Hexagonal Nb6FeAl2 from first principles

Nb6FeAl2 was derived from Zr6FeBi2 (P-62m) by replacing Zr by Nb, then replacing Bi by Al.

How was it computed?
r2SCAN: meta-GGA DFT (our DFT code), gave the structure
HSE06: hybrid DFT (our DFT code), relaxed for itself
PBEsol: plane-wave DFT (our DFT code), relaxed for itself
PET-OMat-S: machine-learned potential, relaxed for itself

Computing times, on virtual CPUs of a shared AMD EPYC server
Method | k-points | One run
r2SCAN (our DFT code) | 5×5×9 | 49 s on 1 CPU
r2SCAN (VASP) | 5×5×9 | not given
PBEsol (our DFT code) | 5×5×9 | 28 s on 1 CPU
OFR2 (VASP) | 5×5×9 | not given
r2SCAN+rVV10 (our DFT code) | 5×5×9 | 43 s on 1 CPU
HSE06 (our DFT code) | 5×5×9 | 2.2 min on 4 CPUs
PET-OMat-S | n/a | under 1 s on 1 CPU
One run is the wall time to compute the 9-atom cell from scratch, at fixed geometry with those k-points, plus any analysis of its bands, orbitals and charges, which differs between methods.

A machine-learned potential finds that this structure, once disturbed, distorts and gains at least 10 meV per atom. The properties listed below are for a state with no moment on Fe. HSE06 tends to make a metal's bands too wide and its moments too large, so a GGA is often nearer to measurement. The density of states is a broadened average over interpolated bands, and can be 20% or more from the value at the Fermi level itself.

Where are the atoms?
The crystal is hexagonal (P-62m). Its primitive cell in extended XYZ format, in Å:
9
Lattice="0 -6.3092 3.6426 0 6.3092 3.6426 -3.3003 0 0" pbc="T T T"
Fe 0 0 0
Nb 0 3.717 2.146
Nb 0 -3.717 2.146
Nb 0 0 2.993
Nb -1.65 1.589 0.917
Nb -1.65 -1.589 0.917
Nb -1.65 0 5.451
Al -1.65 -2.103 3.643
Al -1.65 2.103 3.643

What is known of its stability?
At 0 K, PET-OMat-S finds it unstable, with imaginary vibration in a supercell of 36 atoms (down to 68i cm⁻¹).

What does the calculation predict?
Property | Method and value
Formation energy (eV/atom) | r2SCAN gives −0.139, HSE06 gives −0.066, PBEsol gives −0.153, PET-OMat-S gives −0.172
Volume per atom (Å³) | r2SCAN gives 16.85, HSE06 gives 16.67, PBEsol gives 16.50, PET-OMat-S gives 17.09
Bulk modulus (GPa) | PET-OMat-S gives 166
Density of states at E_F (states/eV per atom) | r2SCAN gives 0.64, HSE06 gives 0.46, PBEsol gives 0.72

It has no band gap in r2SCAN, and the states at the Fermi level are mainly Nb d. It has none in HSE06 either.